Relaxed structures: Co3Al2Si

In Co3Al2Si, one Al atom in 8 was replaced by Ga or Sn. All runs used one cell of 24 atoms, in which the atoms and the lattice relaxed.

Ga substituting for Al in Co3Al2Si (P4/mmm), 1 in 8, spin-polarized, relaxed in r2SCAN:
{"group": "I4mm", "cell": {"a": 5.585, "c": 17.012}, "sites": [["Al", "2a", 0, 0, 0.1652], ["Al", "2a", 0, 0, 0.6662], ["Al", "2a", 0, 0, 0.834], ["Al", "4b", 0, 0.5, 0.1659], ["Al", "4b", 0, 0.5, 0.334], ["Co", "8c", 0.2497, 0.2497, 0.4237], ["Co", "8c", 0.2498, 0.2498, 0.0766], ["Co", "8c", 0.25, 0.25, 0.2497], ["Ga", "2a", 0, 0, 0.3336], ["Si", "2a", 0, 0, 0.5013], ["Si", "2a", 0, 0, 0.9996], ["Si", "4b", 0, 0.5, 0.0001]]}

Ga substituting for Al in Co3Al2Si (P4/mmm), 1 in 8, spin-polarized, relaxed in PBEsol:
{"group": "I4mm", "cell": {"a": 5.567, "c": 17.031}, "sites": [["Al", "2a", 0, 0, 0.1653], ["Al", "2a", 0, 0, 0.6662], ["Al", "2a", 0, 0, 0.8339], ["Al", "4b", 0, 0.5, 0.166], ["Al", "4b", 0, 0.5, 0.3339], ["Co", "8c", 0.2495, 0.2495, 0.4239], ["Co", "8c", 0.2498, 0.2498, 0.0764], ["Co", "8c", 0.2499, 0.2499, 0.2498], ["Ga", "2a", 0, 0, 0.3336], ["Si", "2a", 0, 0, 0.5012], ["Si", "2a", 0, 0, 0.9995], ["Si", "4b", 0, 0.5, 0.0001]]}

Sn substituting for Al in Co3Al2Si (P4/mmm), 1 in 8, spin-polarized, relaxed in r2SCAN:
{"group": "I4mm", "cell": {"a": 5.643, "c": 17.13}, "sites": [["Al", "2a", 0, 0, 0.1637], ["Al", "2a", 0, 0, 0.6647], ["Al", "2a", 0, 0, 0.8336], ["Al", "4b", 0, 0.5, 0.1653], ["Al", "4b", 0, 0.5, 0.3331], ["Co", "8c", 0.2458, 0.2458, 0.747], ["Co", "8c", 0.2468, 0.2468, 0.9262], ["Co", "8c", 0.2498, 0.2498, 0.0769], ["Si", "2a", 0, 0, 0.0014], ["Si", "2a", 0, 0, 0.5039], ["Si", "4b", 0, 0.5, 0.0011], ["Sn", "2a", 0, 0, 0.3336]]}

Sn substituting for Al in Co3Al2Si (P4/mmm), 1 in 8, spin-polarized, relaxed in PBEsol:
{"group": "I4mm", "cell": {"a": 5.505, "c": 17.874}, "sites": [["Al", "2a", 0, 0, 0.1634], ["Al", "2a", 0, 0, 0.6632], ["Al", "2a", 0, 0, 0.8341], ["Al", "4b", 0, 0.5, 0.1641], ["Al", "4b", 0, 0.5, 0.3331], ["Co", "8c", 0.2463, 0.2463, 0.7449], ["Co", "8c", 0.2483, 0.2483, 0.9292], ["Co", "8c", 0.2496, 0.2496, 0.0763], ["Si", "2a", 0, 0, 0.0019], ["Si", "2a", 0, 0, 0.5038], ["Si", "4b", 0, 0.5, 0.0018], ["Sn", "2a", 0, 0, 0.334]]}
